Relaxed structures: Cd2AsPTe6

A uniaxial stress strained Cd2AsPTe6 along [010]. Positive strain is tensile. Indices refer to the conventional cell of the ordered crystal (Cm). The atoms and the rest of the lattice relaxed, so that the only stress is the imposed one.

Cd2AsPTe6 (Cm), -1.5% uniaxial strain along [010], relaxed in PBE+D3(BJ) (Quantum ESPRESSO):
{"group": "Cm", "cell": {"a": 7.047, "b": 11.973, "c": 7.537, "beta": 107.8}, "sites": [["As", "2a", 0.4437, 0.5, 0.8315], ["Cd", "4b", 0.001, 0.3337, 0.0024], ["P", "2a", 0.056, 0, 0.1691], ["Te", "2a", 0.2576, 0.5, 0.2728], ["Te", "2a", 0.2594, 0, 0.7273], ["Te", "4b", 0.2333, 0.3225, 0.7273], ["Te", "4b", 0.2574, 0.1691, 0.27]]}

Cd2AsPTe6 (Cm), -0.75% uniaxial strain along [010], relaxed in PBE+D3(BJ) (Quantum ESPRESSO):
{"group": "Cm", "cell": {"a": 7.029, "b": 12.065, "c": 7.522, "beta": 107.67}, "sites": [["As", "2a", 0.4452, 0.5, 0.8314], ["Cd", "4b", 0.0008, 0.3328, 0.0024], ["P", "2a", 0.0546, 0, 0.1692], ["Te", "2a", 0.2542, 0.5, 0.271], ["Te", "2a", 0.2631, 0, 0.7292], ["Te", "4b", 0.2352, 0.3235, 0.7268], ["Te", "4b", 0.2554, 0.1683, 0.2705]]}

Cd2AsPTe6 (Cm), +0.75% uniaxial strain along [010], relaxed in PBE+D3(BJ) (Quantum ESPRESSO):
{"group": "Cm", "cell": {"a": 6.995, "b": 12.247, "c": 7.481, "beta": 107.3}, "sites": [["As", "2a", 0.0527, 0, 0.1689], ["Cd", "4b", 0.4994, 0.1675, 0.9978], ["P", "2a", 0.4474, 0.5, 0.8304], ["Te", "2a", 0.2314, 0.5, 0.269], ["Te", "2a", 0.251, 0, 0.7303], ["Te", "4b", 0.2484, 0.333, 0.7293], ["Te", "4b", 0.261, 0.1751, 0.2737]]}

Cd2AsPTe6 (Cm), +1.5% uniaxial strain along [010], relaxed in PBE+D3(BJ) (Quantum ESPRESSO):
{"group": "Cm", "cell": {"a": 6.979, "b": 12.338, "c": 7.458, "beta": 107.1}, "sites": [["As", "2a", 0.0509, 0, 0.1694], ["Cd", "4b", 0.4996, 0.1687, 0.9977], ["P", "2a", 0.4489, 0.5, 0.8304], ["Te", "2a", 0.2269, 0.5, 0.2667], ["Te", "2a", 0.2549, 0, 0.7326], ["Te", "4b", 0.2508, 0.3338, 0.7282], ["Te", "4b", 0.2588, 0.1743, 0.2746]]}

Cd2AsPTe6 (Cm), +1.5% uniaxial strain along [010], other dimensions held, relaxed in PBE+D3(BJ) (Quantum ESPRESSO):
{"group": "Cm", "cell": {"a": 7.013, "b": 12.338, "c": 7.505, "beta": 107.54}, "sites": [["As", "2a", 0.0523, 0, 0.1687], ["Cd", "4b", 0.4996, 0.1683, 0.9978], ["P", "2a", 0.4474, 0.5, 0.8307], ["Te", "2a", 0.2307, 0.5, 0.2664], ["Te", "2a", 0.2514, 0, 0.7332], ["Te", "4b", 0.2488, 0.3339, 0.7299], ["Te", "4b", 0.2606, 0.1742, 0.2727]]}
